Crystal record: Co2CS (Pmn21)

Co2CS was modelled from Co2CSe (Pmn21; itself made from FeP by substitution) by replacing Se by S.

Method
VASP relaxed the cell in PBE, with PBE PAW potentials (C, S, Co), a 520 eV cutoff, Gaussian smearing of 0.1 eV. A copy was also relaxed with the machine-learned potential PET-OMat-S.

Computing times, on virtual CPUs of a shared server
Method | k-points | One run
PBE (VASP) | 13×6×7 | 3.8 min on 1 CPU
PET-OMat-S | n/a | under 1 s on 1 CPU
One run is the wall time to compute the 8-atom cell from scratch, at fixed geometry with those k-points, plus any analysis of its bands, orbitals and charges, which differs between methods.

The density of states is a broadened average over interpolated bands, and can be 20% or more from the value at the Fermi level itself. The properties listed below are for a state with no moment on Co. The formation energy's elemental references include diamond-cubic C and the S8 molecule.

Structure
The crystal is orthorhombic (Pmn21). Its primitive cell in fractional coordinates:
a, b, c = 2.766, 6.187, 5.178 Å; α, β, γ = 90°, 90°, 90°
C 0 0.563 0.1113
C 0.5 0.437 0.6113
Co 0.5 0.3984 0.261
Co 0 0.2135 0.6506
Co 0.5 0.7865 0.1506
Co 0 0.6016 0.761
S 0.5 0.1168 0.9771
S 0 0.8832 0.4771

Properties
Method | Formation energy (eV/atom) | Volume per atom (Å³) | Bulk modulus (GPa) | Density of states at E_F (states/eV per atom)
PBE | 0.107 | 11.08 | n/a | 0.76
PET-OMat-S | 0.091 | 11.11 | 163 | n/a

It has no band gap in PBE, and the states at the Fermi level are mainly Co d.

Stability
At 0 K, PET-OMat-S finds no imaginary vibration in a supercell of 32 atoms. In PBE it is unstable against its elements.